Relaxed structures: Pt4AlGa7

In Pt4AlGa7, one Ga atom in 28 (site 2 of 3) was replaced by Si, Zn or Cd. All runs used one cell of 48 atoms, in which the atoms and the lattice relaxed.

Pt4AlGa7 (P-43m), relaxed in r2SCAN:
{"group": "P-43m", "cell": {"a": 5.929}, "sites": [["Al", "1b", 0.5, 0.5, 0.5], ["Ga", "1a", 0, 0, 0], ["Ga", "3c", 0, 0.5, 0.5], ["Ga", "3d", 0, 0, 0.5], ["Pt", "4e", 0.252, 0.252, 0.252]]}

Si substituting for Ga (site 2 of 3) in Pt4AlGa7 (P-43m), 1 in 28, relaxed in r2SCAN:
{"group": "I-43m", "cell": {"a": 11.845}, "sites": [["Al", "8c", 0.2478, 0.2478, 0.2478], ["Ga", "6b", 0, 0, 0.5], ["Ga", "12d", 0, 0.25, 0.5], ["Ga", "12e", 0, 0, 0.2533], ["Ga", "24g", 0.0001, 0.2491, 0.7509], ["Pt", "8c", 0.1206, 0.1206, 0.1206], ["Pt", "24g", 0.1256, 0.3732, 0.3732], ["Si", "2a", 0, 0, 0]]}

Si substituting for Ga (site 2 of 3) in Pt4AlGa7 (P-43m), 1 in 28, relaxed in PBEsol:
{"group": "I-43m", "cell": {"a": 11.818}, "sites": [["Al", "8c", 0.2477, 0.2477, 0.2477], ["Ga", "6b", 0, 0, 0.5], ["Ga", "12d", 0, 0.25, 0.5], ["Ga", "12e", 0, 0, 0.2536], ["Ga", "24g", 0.0002, 0.249, 0.751], ["Pt", "8c", 0.1204, 0.1204, 0.1204], ["Pt", "24g", 0.1254, 0.3732, 0.3732], ["Si", "2a", 0, 0, 0]]}

Zn substituting for Ga (site 2 of 3) in Pt4AlGa7 (P-43m), 1 in 28, relaxed in r2SCAN:
{"group": "I-43m", "cell": {"a": 11.858}, "sites": [["Al", "8c", 0.2494, 0.2494, 0.7506], ["Ga", "6b", 0, 0, 0.5], ["Ga", "12d", 0, 0.25, 0.5], ["Ga", "12e", 0, 0, 0.2483], ["Ga", "24g", 0.0002, 0.2501, 0.7499], ["Pt", "8c", 0.1274, 0.1274, 0.1274], ["Pt", "24g", 0.126, 0.126, 0.626], ["Zn", "2a", 0, 0, 0]]}

Zn substituting for Ga (site 2 of 3) in Pt4AlGa7 (P-43m), 1 in 28, relaxed in PBEsol:
{"group": "I-43m", "cell": {"a": 11.831}, "sites": [["Al", "8c", 0.2492, 0.2492, 0.7508], ["Ga", "6b", 0, 0, 0.5], ["Ga", "12d", 0, 0.25, 0.5], ["Ga", "12e", 0, 0, 0.2476], ["Ga", "24g", 0, 0.2503, 0.2503], ["Pt", "8c", 0.1275, 0.1275, 0.1275], ["Pt", "24g", 0.1257, 0.1257, 0.6262], ["Zn", "2a", 0, 0, 0]]}

Cd substituting for Ga (site 2 of 3) in Pt4AlGa7 (P-43m), 1 in 28, relaxed in r2SCAN:
{"group": "I-43m", "cell": {"a": 11.889}, "sites": [["Al", "8c", 0.2465, 0.2465, 0.7535], ["Cd", "2a", 0, 0, 0], ["Ga", "6b", 0, 0, 0.5], ["Ga", "12d", 0, 0.25, 0.5], ["Ga", "12e", 0, 0, 0.2491], ["Ga", "24g", 0.0001, 0.2511, 0.2511], ["Pt", "8c", 0.1325, 0.1325, 0.1325], ["Pt", "24g", 0.1252, 0.1252, 0.6263]]}

Cd substituting for Ga (site 2 of 3) in Pt4AlGa7 (P-43m), 1 in 28, relaxed in PBEsol:
{"group": "I-43m", "cell": {"a": 11.859}, "sites": [["Al", "8c", 0.2462, 0.2462, 0.7538], ["Cd", "2a", 0, 0, 0], ["Ga", "6b", 0, 0, 0.5], ["Ga", "12d", 0, 0.25, 0.5], ["Ga", "12e", 0, 0, 0.2477], ["Ga", "24g", 0.0005, 0.2514, 0.2514], ["Pt", "8c", 0.1326, 0.1326, 0.1326], ["Pt", "24g", 0.1247, 0.1247, 0.6265]]}
